Crystal record: HfCuRhIn (F-43m)

HfCuRhIn was derived from HfRuRhIn (F-43m) by replacing Ru by Cu.

Method
We optimised the atoms and lattice with plane-wave r2SCAN in our DFT code, keeping the symmetry. For comparison we relaxed it with the hybrid HSE06 (our DFT code).

Computing times, on virtual CPUs of a shared AMD EPYC server
Method | k-points | One run
r2SCAN (our DFT code) | 11×11×11 | 40 s on 1 CPU
rSCAN (GPAW) | 11×11×11 | not given
HISS (our DFT code) | 9×9×9 | 36 s on 6 CPUs
HSE06 (our DFT code) | 9×9×9 | 37 s on 6 CPUs
One run is the wall time to compute the 4-atom cell from scratch, at fixed geometry with those k-points, plus any analysis of its bands, orbitals and charges, which differs between methods.

The plasma energy is the unscreened one, from the bands' slopes on the Fermi surface, which was sampled on a fine grid of its own, and not on the k-mesh. It is not the plasmon's energy, which is shifted by transitions between bands. Among metals that have been measured, Drude fits to optical data mostly come within 10% of such values for simple and noble metals. They are up to about 40% lower for transition metals and their compounds, and lower still for strongly correlated ones. Spin-orbit coupling can matter with Hf: in tests on metals with 5d elements, it lowered the plasma energy by 5% typically and 17% at most. The resistivity is only the part that phonons cause in a perfect, ordered crystal, by the Boltzmann equation with harmonic phonons and no thermal expansion. In tests, half of 74 compounds measured 1.1 to 2 times r2SCAN's value, or 1.2 to 2.1 times PBEsol's, in part from their defects. A quarter measured more, carbides often several times as much, and a few about a third less than was computed. Spin-orbit coupling is left out, and can matter with Hf: in tests with Ta, W, Re, Ir and Pt, leaving it out put the resistivity 4 to 36% low. HSE06 tends to make a metal's bands too wide and its moments too large, so a GGA is often nearer to measurement.

Structure
The crystal is cubic (F-43m). Its primitive cell in POSCAR format:
HfCuRhIn
1.0
0 3.2077 3.2077
3.2077 0 3.2077
3.2077 3.2077 0
Cu Rh In Hf
1 1 1 1
Direct
0.75 0.75 0.75
0.25 0.25 0.25
0.5 0.5 0.5
0 0 0

Stability
At 0 K, r2SCAN finds no imaginary vibration in a supercell of 256 atoms, though the machine-learned potential SevenNet-0 finds it unstable, with imaginary vibration in a supercell of 32 atoms (down to 46i cm⁻¹).

Properties
Property | r2SCAN | HSE06
Formation energy (eV/atom) | −0.498 | −0.572
Volume per atom (Å³) | 16.50 | 16.61
Resistivity from phonons at 300 K (mean over directions), in μΩ cm | 37.7 | n/a
Drude plasma energy (mean over directions), in eV | 4.38 | n/a

It has no band gap in r2SCAN, and the states at the Fermi level are mainly Hf d and Rh d. It has none in HISS or HSE06 either.